Mo2Fe21C6 (Fm-3m)

The starting structure is Materials Project mp-641587.

VASP relaxed the atoms and the lattice in PBE, with PBE PAW potentials (C, Fe_pv, Mo_pv), a 520 eV cutoff, Gaussian smearing of 0.1 eV and 5×5×5 k-points along the computed cell's own vectors. The spins are collinear and spin–orbit coupling is left out, so no moment has an orbital part. An atom's moment is the part within a sphere round it, so the atoms' moments needn't add up to the cell's. In a test, such moments on V to Ni lay typically 0.2 to 0.4 μB from measured ordered moments.

Computing times, on virtual CPUs of a shared server
Method | k-points | Work | Runs | Total CPU time
PBE (VASP) | 5×5×5 | 1 cell of 29 atoms, relaxed | 4 | 3.2 h
A total includes any relaxation, mostly from another method's geometry, and further runs for band edges, spin states, other properties or references, whose cells and meshes can differ.

The PBE formation energy is against the pure elements, each relaxed by the same method, and has no fitted corrections. In a test on known compounds, such values lay typically 0.05 eV per atom from measured enthalpies, and over 0.18 in one case of ten. It doesn't show whether the crystal is stable against other compounds.

Property | Method and value
Net spin moment of the 29-atom cell | PBE gives 34.67 μB
Formation energy | PBE gives 0.013 eV/atom
Volume | PBE gives 9.88 Å³ per atom

In PBE the state given has antiparallel spins that don't cancel, and no gap or one of under 0.1 eV. Its spins started with sizes of 3 μB on Fe. The crystal was relaxed from a start with parallel spins. No other order was tried, so the true one is left open. The relaxation kept the symmetry of the atoms and their starting spins. Any distortions of under 0.02 Å were then averaged out.

The crystal is cubic (Fm-3m). Its 29-atom cell in fractional coordinates:
a, b, c = 7.4, 7.4, 7.4 Å; α, β, γ = 60°, 60°, 60°
C 0.7215 0.2785 0.7215
C 0.7215 0.2785 0.2785
C 0.7215 0.7215 0.2785
C 0.2785 0.2785 0.7215
C 0.2785 0.7215 0.7215
C 0.2785 0.7215 0.2785
Fe 0.3395 0 0.6605
Fe 0 0.3395 0.6605
Fe 0.1502 0.6166 0.6166
Fe 0.6605 0 0
Fe 0.6166 0.1502 0.6166
Fe 0.6605 0.3395 0
Fe 0 0.6605 0.3395
Fe 0 0.3395 0
Fe 0.3395 0.6605 0
Fe 0 0 0.3395
Fe 0.6605 0 0.3395
Fe 0 0.6605 0
Fe 0.3834 0.3834 0.8498
Fe 0 0 0
Fe 0.3395 0 0
Fe 0.3834 0.8498 0.3834
Fe 0.6166 0.6166 0.1502
Fe 0.3834 0.3834 0.3834
Fe 0 0 0.6605
Fe 0.6166 0.6166 0.6166
Fe 0.8498 0.3834 0.3834
Mo 0.25 0.25 0.25
Mo 0.75 0.75 0.75

Spin moments in μB, in the same order of atoms:
PBE: −0.09 −0.09 −0.09 −0.09 −0.09 −0.09 2.12 2.12 1.13 2.12 1.13 2.12 2.12 2.12 2.12 2.12 2.12 2.12 1.13 2.50 2.12 1.13 1.13 1.13 2.12 1.13 1.13 −0.61 −0.61